Relaxed structures: Co2B

Films of Co2B with (101) faces were cut to different thicknesses. Each has the bulk's composition, and bare surfaces. The in-plane lattice was held at the bulk's, and all atoms relaxed.

Co2B (I4/mcm), spin-polarized, relaxed in PBE (VASP):
{"group": "I4/mcm", "cell": {"a": 4.949, "c": 4.254}, "sites": [["B", "4a", 0, 0, 0.25], ["Co", "8h", 0.1681, 0.3319, 0.5]]}

The (101) surface of Co2B (I4/mcm), 4.8 Å film, spin-polarized, relaxed in PBE (VASP):
9
Lattice="4.0951 0 0 -1.1046 3.9433 0 0 0 16.7541" pbc="T T F"
Co 2.59 2.203 6.604
B 0.553 2.653 6.843
Co 0.634 0.58 7.032
Co 2.702 0.018 8.053
B 1.65 1.84 8.377
Co -0.388 2.361 8.701
Co 0.711 0.522 9.722
B 2.729 1.003 9.911
Co 1.746 2.843 10.15

The (101) surface of Co2B (I4/mcm), 6.5 Å film, spin-polarized, relaxed in PBE (VASP):
12
Lattice="4.0951 0 0 -1.1046 3.9433 0 0 0 18.367" pbc="T T F"
Co 2.596 2.209 6.569
B 0.567 2.649 6.862
Co 0.627 0.561 7.03
Co 2.709 0.02 8.088
B 1.627 1.865 8.332
Co -0.42 2.348 8.66
Co 0.743 0.513 9.707
B 2.791 0.995 10.035
Co 1.71 2.84 10.279
Co -0.303 2.3 11.337
B 3.852 0.212 11.505
Co 1.823 0.651 11.798

The (101) surface of Co2B (I4/mcm), 8.1 Å film, spin-polarized, relaxed in PBE (VASP):
15
Lattice="4.0951 0 0 -1.1046 3.9433 0 0 0 19.9799" pbc="T T F"
Co 2.595 2.222 6.583
B 0.57 2.638 6.86
Co 0.639 0.562 7.034
Co 2.715 0.022 8.074
B 1.643 1.852 8.363
Co -0.4 2.341 8.66
Co 0.73 0.501 9.734
B 2.755 1.003 9.99
Co 1.713 2.86 10.246
Co -0.305 2.27 11.319
B 3.873 0.161 11.617
Co 1.821 0.699 11.906
Co 1.797 2.79 12.946
B -0.281 3.283 13.12
Co -0.123 1.178 13.397
